Relaxed structures: MgCdS2

Films of MgCdS2 with (11-20) faces were cut to different thicknesses. Each has the bulk's composition, and bare surfaces. Indices refer to the conventional cell of the ordered crystal (R3m). On the cubic axes of the simpler crystal in which Mg and Cd aren't told apart, (11-20) is of the type {110}. The in-plane lattice was held at the bulk's, and all atoms relaxed.

MgCdS2 (R3m), relaxed in HSE06:
{"group": "R3m", "cell": {"a": 4.085, "c": 40.0}, "sites": [["Cd", "3a", 0, 0, 0.7512], ["Cd", "3a", 0, 0, 0.9981], ["Mg", "3a", 0, 0, 0.2489], ["Mg", "3a", 0, 0, 0.5017], ["S", "3a", 0, 0, 0.1875], ["S", "3a", 0, 0, 0.4406], ["S", "3a", 0, 0, 0.6876], ["S", "3a", 0, 0, 0.9344]]}

MgCdS2 (R3m), relaxed in r2SCAN+D3(BJ)-ATM:
{"group": "R3m", "cell": {"a": 4.064, "c": 39.84}, "sites": [["Cd", "3a", 0, 0, 0.002], ["Cd", "3a", 0, 0, 0.2489], ["Mg", "3a", 0, 0, 0.4982], ["Mg", "3a", 0, 0, 0.7511], ["S", "3a", 0, 0, 0.0656], ["S", "3a", 0, 0, 0.3124], ["S", "3a", 0, 0, 0.5594], ["S", "3a", 0, 0, 0.8124]]}

The (11-20) surface of MgCdS2 (R3m), 4.1 Å film, relaxed in HSE06:
16
Lattice="13.5394 0.0042 0 -1.2348 6.9672 0 0 0 15.0309" pbc="T T F"
S 0.717 1.524 6.268
S 3.229 6.77 6.3
S 10.492 3.206 6.424
S 6.854 4.98 6.472
Cd 3.013 1.613 7.141
Cd 12.824 3.314 7.186
Mg 9.108 4.963 7.19
Mg 5.44 6.743 7.157
Mg 9.725 1.479 7.841
Cd 12.207 6.797 7.845
Mg 6.058 3.259 7.874
Cd 2.395 5.096 7.89
S 7.472 1.497 8.559
S 9.875 6.69 8.607
S 3.846 3.286 8.731
S 0.099 5.008 8.763

The (11-20) surface of MgCdS2 (R3m), 4.1 Å film, relaxed in PBEsol:
16
Lattice="13.438 0 0 -1.2277 6.9271 0 0 0 15.0309" pbc="T T F"
S 0.71 1.515 6.269
S 3.194 6.79 6.298
S 10.431 3.142 6.383
S 6.813 4.968 6.438
Cd 2.97 1.637 7.188
Cd 12.724 3.284 7.206
Mg 9.052 4.88 7.219
Mg 5.387 6.688 7.22
Mg 9.666 1.416 7.812
Mg 6.001 3.224 7.811
Cd 2.356 5.101 7.842
Cd 12.11 6.748 7.825
S 7.427 1.504 8.593
S 9.817 6.606 8.648
S 3.808 3.326 8.733
S 0.096 4.979 8.762

The (11-20) surface of MgCdS2 (R3m), 4.1 Å film, relaxed in r2SCAN:
16
Lattice="13.5383 0.0071 0 -1.2332 6.9583 0 0 0 15.0309" pbc="T T F"
S 0.721 1.539 6.25
S 3.225 6.763 6.286
S 10.502 3.208 6.427
S 6.853 4.965 6.472
Cd 3.007 1.605 7.158
Cd 12.83 3.32 7.207
Mg 9.109 4.96 7.19
Mg 5.434 6.722 7.159
Mg 9.725 1.481 7.841
Cd 12.213 6.799 7.824
Mg 6.05 3.243 7.872
Cd 2.39 5.085 7.873
S 7.47 1.486 8.558
S 9.885 6.687 8.604
S 3.842 3.284 8.745
S 0.104 5.018 8.781

The (11-20) surface of MgCdS2 (R3m), 4.1 Å film, relaxed in r2SCAN+D3(BJ)-ATM:
16
Lattice="13.484 0.0064 0 -1.2286 6.9322 0 0 0 15.0309" pbc="T T F"
S 0.718 1.536 6.24
S 3.21 6.737 6.273
S 10.458 3.189 6.417
S 6.823 4.939 6.46
Cd 2.998 1.604 7.159
Cd 12.779 3.313 7.208
Mg 9.073 4.941 7.185
Mg 5.412 6.697 7.154
Mg 9.687 1.475 7.846
Cd 12.165 6.779 7.823
Mg 6.027 3.231 7.876
Cd 2.383 5.07 7.872
S 7.437 1.473 8.571
S 9.844 6.655 8.614
S 3.825 3.271 8.758
S 0.104 5.002 8.79

The (11-20) surface of MgCdS2 (R3m), 6.1 Å film, relaxed in HSE06:
24
Lattice="13.5394 0.0042 0 -1.2348 6.9672 0 0 0 17.0617" pbc="T T F"
S 0.614 1.312 6.313
S 3.197 6.557 6.329
S 10.369 3.101 6.468
S 6.799 4.863 6.489
Cd 3.017 1.541 6.776
Cd 12.789 3.294 6.808
Mg 9.121 5.081 6.837
Mg 5.5 6.811 6.816
Cd 0.054 0.168 8.531
S 7.412 1.426 8.531
Mg 9.844 1.875 8.531
S 3.825 3.155 8.531
Mg 6.243 3.622 8.531
S 0.093 4.923 8.531
Cd 2.619 5.404 8.531
S 9.825 6.673 8.531
Mg 9.121 5.081 10.224
Mg 5.5 6.811 10.246
Cd 3.017 1.541 10.286
Cd 12.789 3.294 10.254
S 10.369 3.101 10.594
S 6.799 4.863 10.573
S 0.614 1.312 10.748
S 3.197 6.557 10.733

The (11-20) surface of MgCdS2 (R3m), 6.1 Å film, relaxed in PBEsol:
24
Lattice="13.438 0 0 -1.2277 6.9271 0 0 0 17.0617" pbc="T T F"
S 0.602 1.297 6.314
S 3.141 6.506 6.323
S 10.303 3.062 6.45
S 6.743 4.822 6.469
Cd 2.979 1.515 6.832
Mg 9.065 5.049 6.842
Mg 5.447 6.77 6.825
Cd 12.697 3.26 6.866
Cd 0.066 0.192 8.531
S 7.358 1.426 8.531
Mg 9.787 1.874 8.531
S 3.784 3.155 8.531
Mg 6.202 3.618 8.531
S 0.101 4.918 8.531
Cd 2.605 5.399 8.531
S 9.772 6.64 8.531
Cd 2.979 1.515 10.229
Cd 12.697 3.26 10.196
Mg 9.065 5.049 10.219
Mg 5.447 6.77 10.237
S 10.303 3.062 10.612
S 6.743 4.822 10.593
S 0.602 1.297 10.748
S 3.141 6.506 10.739

The (11-20) surface of MgCdS2 (R3m), 6.1 Å film, relaxed in r2SCAN:
24
Lattice="13.5383 0.0071 0 -1.2332 6.9583 0 0 0 17.0617" pbc="T T F"
S 0.61 1.304 6.303
S 3.195 6.548 6.318
S 10.369 3.092 6.468
S 6.802 4.858 6.487
Cd 3.008 1.532 6.796
Cd 12.787 3.287 6.831
Mg 9.126 5.078 6.831
Mg 5.5 6.806 6.809
Cd 0.056 0.182 8.531
S 7.409 1.424 8.531
Mg 9.843 1.87 8.531
S 3.826 3.162 8.531
Mg 6.246 3.62 8.531
S 0.104 4.929 8.531
Cd 2.627 5.416 8.531
S 9.83 6.665 8.531
Cd 12.787 3.287 10.231
Mg 9.126 5.078 10.23
Cd 3.008 1.532 10.266
Mg 5.5 6.806 10.253
S 10.369 3.092 10.594
S 6.802 4.858 10.575
S 3.195 6.548 10.744
S 0.61 1.304 10.758

The (11-20) surface of MgCdS2 (R3m), 6.1 Å film, relaxed in r2SCAN+D3(BJ)-ATM:
24
Lattice="13.484 0.0064 0 -1.2286 6.9322 0 0 0 17.0617" pbc="T T F"
S 0.604 1.294 6.299
S 3.179 6.518 6.313
S 10.325 3.074 6.465
S 6.772 4.834 6.484
Cd 2.997 1.529 6.796
Cd 12.738 3.279 6.833
Mg 9.091 5.061 6.83
Mg 5.478 6.782 6.808
Cd 0.058 0.189 8.531
S 7.378 1.417 8.531
Mg 9.803 1.864 8.531
S 3.811 3.151 8.531
Mg 6.223 3.609 8.531
S 0.106 4.914 8.531
Cd 2.621 5.403 8.531
S 9.79 6.64 8.531
Cd 12.738 3.279 10.229
Mg 9.091 5.061 10.231
Cd 2.997 1.529 10.265
Mg 5.478 6.782 10.254
S 10.325 3.074 10.596
S 6.772 4.834 10.578
S 3.179 6.518 10.749
S 0.604 1.294 10.763

The (11-20) surface of MgCdS2 (R3m), 8.1 Å film, relaxed in HSE06:
32
Lattice="13.5394 0.0042 0 -1.2348 6.9672 0 0 0 19.0926" pbc="T T F"
S 0.626 1.328 6.249
S 3.204 6.582 6.264
S 10.365 3.084 6.452
S 6.794 4.854 6.48
Cd 3.003 1.514 6.867
Cd 12.769 3.247 6.9
Mg 5.475 6.766 6.931
Mg 9.097 5.024 6.952
Cd 2.559 5.323 8.333
Cd 0.013 0.104 8.358
Mg 9.835 1.824 8.446
Mg 6.222 3.559 8.432
S 7.411 1.392 8.601
S 3.815 3.128 8.585
S 0.059 4.887 8.581
S 9.803 6.635 8.601
S 0.677 1.403 10.512
S 10.42 3.151 10.492
S 6.794 4.876 10.492
S 3.197 6.612 10.507
Mg 9.217 5.308 10.647
Mg 6.839 0.075 10.661
Cd -0.604 3.587 10.735
Cd 3.176 1.84 10.76
Mg 9.715 1.541 12.14
Mg 6.092 3.282 12.162
Cd 2.386 4.998 12.225
Cd 12.152 6.73 12.193
S 7.412 1.371 12.613
S 9.747 6.568 12.64
S 3.821 3.099 12.828
S 0.008 4.811 12.844

The (11-20) surface of MgCdS2 (R3m), 8.1 Å film, relaxed in PBEsol:
32
Lattice="13.438 0 0 -1.2277 6.9271 0 0 0 19.0926" pbc="T T F"
S 0.618 1.319 6.261
S 3.148 6.54 6.264
S 10.303 3.047 6.432
S 6.74 4.815 6.456
Cd 2.964 1.487 6.944
Cd 12.675 3.209 6.971
Mg 9.04 4.986 6.969
Mg 5.417 6.714 6.962
Cd 2.534 5.306 8.332
Cd 0.023 0.117 8.364
Mg 9.776 1.814 8.439
Mg 6.175 3.544 8.422
S 7.358 1.389 8.618
S 3.771 3.125 8.609
S 0.06 4.874 8.6
S 9.748 6.596 8.616
S 0.674 1.41 10.492
S 10.362 3.132 10.476
S 6.745 4.852 10.475
S 3.157 6.588 10.484
Mg 6.789 0.081 10.671
Cd -0.591 3.581 10.729
Mg 9.162 5.278 10.653
Cd 3.148 1.843 10.76
Mg 9.654 1.522 12.123
Mg 6.031 3.251 12.13
Cd 2.35 4.951 12.148
Cd 12.061 6.672 12.121
S 7.353 1.351 12.637
S 9.689 6.511 12.661
S 3.762 3.076 12.828
S 0.004 4.783 12.831

The (11-20) surface of MgCdS2 (R3m), 8.1 Å film, relaxed in r2SCAN:
32
Lattice="13.5383 0.0071 0 -1.2332 6.9583 0 0 0 19.0926" pbc="T T F"
S 0.624 1.323 6.237
S 3.2 6.576 6.251
S 10.37 3.077 6.454
S 6.796 4.849 6.479
Cd 2.992 1.503 6.898
Cd 12.771 3.236 6.932
Mg 9.102 5.021 6.942
Mg 5.472 6.759 6.923
Cd 2.561 5.328 8.326
Cd 0.012 0.112 8.352
Mg 9.834 1.821 8.448
Mg 6.225 3.556 8.433
S 7.41 1.39 8.598
S 3.816 3.133 8.594
S 0.065 4.89 8.593
S 9.806 6.626 8.6
S 0.682 1.411 10.5
S 10.422 3.146 10.492
S 6.794 4.869 10.494
S 3.2 6.612 10.499
Mg 9.218 5.3 10.644
Mg 6.841 0.077 10.66
Cd -0.605 3.591 10.74
Cd 3.178 1.848 10.766
Mg 9.719 1.542 12.151
Mg 6.088 3.28 12.169
Cd 2.375 4.982 12.194
Cd 12.154 6.715 12.161
S 7.413 1.369 12.614
S 9.753 6.556 12.638
S 3.816 3.097 12.841
S 0.007 4.802 12.855

The (11-20) surface of MgCdS2 (R3m), 8.1 Å film, relaxed in r2SCAN+D3(BJ)-ATM:
32
Lattice="13.484 0.0064 0 -1.2286 6.9322 0 0 0 19.0926" pbc="T T F"
S 0.619 1.316 6.235
S 3.184 6.548 6.247
S 10.326 3.059 6.454
S 6.766 4.824 6.478
Cd 2.981 1.499 6.907
Cd 12.721 3.226 6.943
Mg 9.067 5.003 6.946
Mg 5.45 6.735 6.927
Cd 2.553 5.311 8.325
Cd 0.011 0.115 8.352
Mg 6.201 3.543 8.435
Mg 9.795 1.813 8.45
S 7.38 1.384 8.604
S 3.801 3.122 8.601
S 0.066 4.875 8.601
S 9.765 6.6 8.606
S 0.68 1.409 10.492
S 10.38 3.133 10.486
S 6.765 4.85 10.489
S 3.187 6.588 10.492
Mg 9.18 5.279 10.642
Mg 6.815 0.077 10.658
Cd -0.603 3.581 10.741
Cd 3.167 1.845 10.768
Mg 9.682 1.536 12.146
Cd 12.107 6.692 12.15
Mg 6.064 3.269 12.166
Cd 2.366 4.965 12.185
S 7.38 1.358 12.615
S 9.712 6.525 12.638
S 3.799 3.082 12.846
S 0.005 4.782 12.858

The (11-20) surface of MgCdS2 (R3m), 10.2 Å film, relaxed in HSE06:
40
Lattice="13.5394 0.0042 0 -1.2348 6.9672 0 0 0 21.1234" pbc="T T F"
S 0.599 1.275 6.247
S 3.197 6.542 6.271
S 10.341 3.053 6.481
S 6.782 4.831 6.512
Cd 2.987 1.483 6.789
Cd 12.756 3.216 6.833
Mg 9.09 5.012 6.928
Mg 5.472 6.758 6.899
Cd 0.008 0.102 8.409
Cd 2.569 5.329 8.389
Mg 9.829 1.822 8.51
S 3.813 3.117 8.488
Mg 6.224 3.559 8.496
S 0.06 4.88 8.487
S 7.406 1.387 8.568
S 9.797 6.63 8.566
Mg 6.844 0.057 10.562
S 0.641 1.365 10.562
Cd 3.152 1.81 10.562
S 10.389 3.123 10.562
Cd -0.624 3.579 10.562
S 6.794 4.844 10.562
Mg 9.223 5.306 10.562
S 3.198 6.572 10.562
S 7.406 1.387 12.555
Mg 9.829 1.822 12.613
S 3.813 3.117 12.636
Mg 6.224 3.559 12.627
S 0.06 4.88 12.637
S 9.797 6.63 12.558
Cd 0.008 0.102 12.714
Cd 2.569 5.329 12.735
Mg 9.09 5.012 14.195
Mg 5.472 6.758 14.224
Cd 2.987 1.483 14.334
Cd 12.756 3.216 14.29
S 10.341 3.053 14.642
S 6.782 4.831 14.611
S 0.599 1.275 14.877
S 3.197 6.542 14.853

The (11-20) surface of MgCdS2 (R3m), 10.2 Å film, relaxed in PBEsol:
40
Lattice="13.438 0 0 -1.2277 6.9271 0 0 0 21.1234" pbc="T T F"
S 0.588 1.261 6.27
S 3.136 6.488 6.282
S 10.278 3.013 6.466
S 6.724 4.785 6.495
Cd 2.947 1.452 6.872
Cd 12.663 3.178 6.913
Mg 9.031 4.973 6.938
Mg 5.413 6.706 6.922
Cd 0.018 0.116 8.428
Cd 2.545 5.313 8.408
Mg 9.771 1.814 8.511
S 3.77 3.113 8.51
Mg 6.179 3.547 8.5
S 0.061 4.867 8.514
S 7.354 1.383 8.573
S 9.741 6.592 8.572
Mg 6.793 0.064 10.562
S 0.637 1.364 10.562
Cd 3.123 1.808 10.562
S 10.327 3.1 10.562
Cd -0.612 3.563 10.562
S 6.744 4.82 10.562
Mg 9.169 5.277 10.562
S 3.155 6.543 10.562
S 7.354 1.383 12.55
Mg 9.771 1.814 12.613
S 3.77 3.113 12.614
Mg 6.179 3.547 12.624
S 0.061 4.867 12.61
S 9.741 6.592 12.551
Cd 0.018 0.116 12.696
Cd 2.545 5.313 12.716
Cd 12.663 3.178 14.21
Mg 9.031 4.973 14.185
Mg 5.413 6.706 14.201
Cd 2.947 1.452 14.252
S 6.724 4.785 14.629
S 10.278 3.013 14.658
S 3.136 6.488 14.842
S 0.588 1.261 14.854

The (11-20) surface of MgCdS2 (R3m), 10.2 Å film, relaxed in r2SCAN:
40
Lattice="13.5383 0.0071 0 -1.2332 6.9583 0 0 0 21.1234" pbc="T T F"
S 0.594 1.265 6.238
S 3.194 6.531 6.262
S 10.343 3.046 6.481
S 6.785 4.827 6.511
Cd 2.975 1.468 6.817
Cd 12.756 3.203 6.861
Mg 9.095 5.011 6.919
Mg 5.47 6.752 6.892
Cd 0.007 0.11 8.411
Cd 2.572 5.333 8.39
Mg 9.828 1.819 8.511
S 3.815 3.12 8.49
Mg 6.227 3.557 8.496
S 0.066 4.882 8.492
S 7.406 1.385 8.567
S 9.799 6.623 8.567
Mg 6.845 0.059 10.562
S 0.641 1.369 10.562
Cd 3.149 1.815 10.562
S 10.389 3.117 10.562
Cd -0.627 3.581 10.562
S 6.795 4.839 10.562
Mg 9.225 5.3 10.562
S 3.2 6.57 10.562
S 7.406 1.385 12.556
Mg 9.828 1.819 12.613
S 3.815 3.12 12.633
Mg 6.227 3.557 12.627
S 0.066 4.882 12.631
S 9.799 6.623 12.557
Cd 0.007 0.11 12.713
Cd 2.572 5.333 12.733
Mg 9.095 5.011 14.205
Mg 5.47 6.752 14.231
Cd 2.975 1.468 14.306
Cd 12.756 3.203 14.262
S 10.343 3.046 14.642
S 6.785 4.827 14.613
S 0.594 1.265 14.885
S 3.194 6.531 14.861

The (11-20) surface of MgCdS2 (R3m), 10.2 Å film, relaxed in r2SCAN+D3(BJ)-ATM:
40
Lattice="13.484 0.0064 0 -1.2286 6.9322 0 0 0 21.1234" pbc="T T F"
S 0.588 1.254 6.241
S 3.179 6.501 6.263
S 10.299 3.028 6.486
S 6.756 4.803 6.514
Cd 2.964 1.464 6.826
Cd 12.707 3.193 6.872
Mg 9.061 4.994 6.925
Mg 5.449 6.729 6.898
Cd 0.007 0.114 8.418
Cd 2.565 5.317 8.396
Mg 9.788 1.813 8.518
S 3.801 3.109 8.497
Mg 6.204 3.544 8.502
S 0.067 4.867 8.5
S 7.375 1.379 8.575
S 9.759 6.598 8.575
Mg 6.819 0.057 10.562
S 0.638 1.366 10.562
Cd 3.137 1.809 10.562
S 10.346 3.105 10.562
Cd -0.626 3.571 10.562
S 6.767 4.819 10.562
Mg 9.187 5.279 10.562
S 3.187 6.546 10.562
S 7.375 1.379 12.548
S 9.759 6.598 12.548
Mg 9.788 1.813 12.606
S 3.801 3.109 12.626
Mg 6.204 3.544 12.621
S 0.067 4.867 12.623
Cd 0.007 0.114 12.706
Cd 2.565 5.317 12.728
Mg 9.061 4.994 14.198
Mg 5.449 6.729 14.226
Cd 2.964 1.464 14.297
Cd 12.707 3.193 14.251
S 10.299 3.028 14.637
S 6.756 4.803 14.609
S 0.588 1.254 14.882
S 3.179 6.501 14.861
